Relaxed structures: TiSi3O8

The Si and Ti atoms of TiSi3O8 were arranged in different patterns on the sites that they share. All patterns used one cell of 24 atoms with 8 of these sites, and the atoms and the lattice relaxed.

TiSi3O8 (P-4m2), P-4m2 order, relaxed in r2SCAN+D3(BJ)-ATM:
{"group": "P-4m2", "cell": {"a": 5.371, "c": 7.707}, "sites": [["O", "4j", 0, 0.2606, 0.6439], ["O", "4k", 0.2494, 0.5, 0.8852], ["Si", "1b", 0.5, 0.5, 0], ["Si", "2g", 0, 0.5, 0.769], ["Ti", "1d", 0, 0, 0.5]]}

TiSi3O8 (I-42d), I-4 order, relaxed in r2SCAN:
{"group": "I-42d", "cell": {"a": 7.604, "c": 15.275}, "sites": [["O", "16e", 0.1018, 0.6397, 0.19], ["O", "16e", 0.1183, 0.152, 0.4315], ["Si", "4a", 0, 0, 0], ["Si", "8d", 0.2254, 0.75, 0.125], ["Ti", "4b", 0, 0, 0.5]]}

TiSi3O8 (I-42d), I-4 order, relaxed in PBEsol:
{"group": "I-42d", "cell": {"a": 7.628, "c": 15.312}, "sites": [["O", "16e", 0.1028, 0.6392, 0.1899], ["O", "16e", 0.1188, 0.1506, 0.4319], ["Si", "4a", 0, 0, 0], ["Si", "8d", 0.2266, 0.75, 0.125], ["Ti", "4b", 0, 0, 0.5]]}

TiSi3O8 (I-42d), I-4 order, relaxed in r2SCAN+D3(BJ)-ATM:
{"group": "I-42d", "cell": {"a": 7.592, "c": 15.266}, "sites": [["O", "16e", 0.1012, 0.6404, 0.1901], ["O", "16e", 0.1176, 0.1523, 0.4313], ["Si", "4a", 0, 0, 0], ["Si", "8d", 0.2251, 0.75, 0.125], ["Ti", "4b", 0, 0, 0.5]]}
